Computed properties of Li2Lu2STe3 (C2)

Li2Lu2STe3 was derived from Li2In2STe3 (C2) by replacing In by Lu.

How was it computed?
r2SCAN: meta-GGA DFT (our DFT code), gave the structure
HSE06: hybrid DFT (VASP), at the r2SCAN geometry
PBEsol: plane-wave DFT (our DFT code), relaxed for itself
MACE-MPA-0: machine-learned potential, relaxed for itself

Computing times, on virtual CPUs of a shared AMD EPYC server
Method | k-points | One run
r2SCAN (our DFT code) | 5×5×5 | 2.1 min on 1 CPU
PBEsol (our DFT code) | 5×5×5 | 83 s on 1 CPU
r2SCAN+D3(BJ)-ATM (our DFT code) | 5×5×5 | 62 s on 1 CPU
DD-r2SCANH (VASP) | 3×3×3 | not given
HSE06 (VASP) | 3×3×3 | not given
MACE-MPA-0 | n/a | under 1 s on 1 CPU
One run is the wall time to compute the 8-atom cell from scratch, at fixed geometry with those k-points, plus any analysis of its bands, orbitals and charges, which differs between methods. One run of DD-r2SCANH (VASP) leaves out the run for its permittivity. Semilocal runs correct the energies, forces and stresses of HSE06 (VASP) for a coarse k-mesh, and a single run's time leaves them out.

Spin-orbit coupling is left out of the properties listed below, though the crystal holds Te. The formation energy's elemental references include the S8 molecule. The HSE06 k-mesh is coarse, which can put its gap about 0.05 eV off.

Where are the atoms?
Monoclinic, C2 (No. 5), with a = 14.217 Å, b = 6.380 Å, c = 6.413 Å, β = 116.4°
Li 4c (0.1118, 0.003, 0.390)
S 2b (0, 0.770, 1/2)
Lu 4c (0.3813, 0.048, 0.149)
Te 2a (0, 0.269, 0), 4c (0.2499, 0.277, 0.734)

Li has 1 S at 2.50 and 3 Te at 2.82 to 2.85 Å; Lu has 1 S at 2.56 and 3 Te at 2.88 to 2.89 Å.

What does the calculation predict?
Band gap (eV): r2SCAN gives 2.41, HSE06 gives 2.84, PBEsol gives 1.97
Formation energy (eV/atom): r2SCAN gives −1.408, PBEsol gives −1.141, MACE-MPA-0 gives −1.205
Volume per atom (Å³): r2SCAN gives 32.57, PBEsol gives 31.43, MACE-MPA-0 gives 32.91
Mean static permittivity: r2SCAN gives 7.0, PBEsol gives 7.5
Bulk modulus (GPa): PBEsol gives 26, MACE-MPA-0 gives 21
Harmonic-mean electron mass (m_e): r2SCAN gives 0.769, HSE06 gives 0.696, PBEsol gives 0.756

In r2SCAN the gap is indirect; the valence edge is mainly Te p; the conduction edge is mainly Lu d.

What is known of its stability?
At 0 K, r2SCAN finds no imaginary vibration at the zone centre.